SnSi9 (Cm)

The starting structure is that of Si (Fd-3m), with 1/10 of the Si replaced by Sn in one ordered arrangement.

How was it computed?
PBE: plane-wave DFT (GPAW), gave the structure
HSE06@PBE: hybrid DFT (GPAW), at the PBE geometry
PET-OMat-S: machine-learned potential, relaxed for itself
SCAN: meta-GGA DFT (VASP), relaxed for itself

Computing times, on virtual CPUs of a shared server
Method | k-points | One run
PBE (GPAW) | 9×9×9 | 7.4 min on 8 CPUs
SCAN (VASP) | 9×9×9 | not given
HSE06@PBE (GPAW) | 5×5×5 | 13 min on 8 CPUs
PET-OMat-S | n/a | under 1 s on 1 CPU
One run is the wall time to compute the 10-atom cell from scratch, at fixed geometry with those k-points, plus any analysis of its bands, orbitals and charges, which differs between methods.

What does the calculation predict?
Property | Method and value
Band gap (eV) | PBE gives 0.37, HSE06@PBE gives 0.88, SCAN gives 0.53
Formation energy (eV/atom) | PBE gives 0.051, PET-OMat-S gives 0.052
Volume per atom (Å³) | PBE gives 21.77, PET-OMat-S gives 21.66, SCAN gives 21.22
Bulk modulus (GPa) | PET-OMat-S gives 79

In PBE the gap is indirect; the valence edge is mainly Si p and Sn p; the conduction edge is mainly Si s and Si p.

What is known of its stability?
At 0 K, PET-OMat-S finds no imaginary vibration in a supercell of 40 atoms. In PBE it is unstable against its elements.

Where are the atoms?
Monoclinic, Cm (No. 8), with a = 13.084 Å, b = 3.945 Å, c = 9.676 Å, β = 119.3°
Si 2a (0.8032, 0, 0.462), 2a (0.2041, 0, 0.321), 2a (0.3963, 0, 0.847), 2a (0.7972, 0, 0.704), 2a (0.0043, 0, 0.254), 2a (0.4153, 0, 0.103), 2a (0.5957, 0, 0.639), 2a (0.9970, 0, 0.495), 2a (0.5859, 0, 0.876)
Sn 2a (0.2009, 0, 0.051)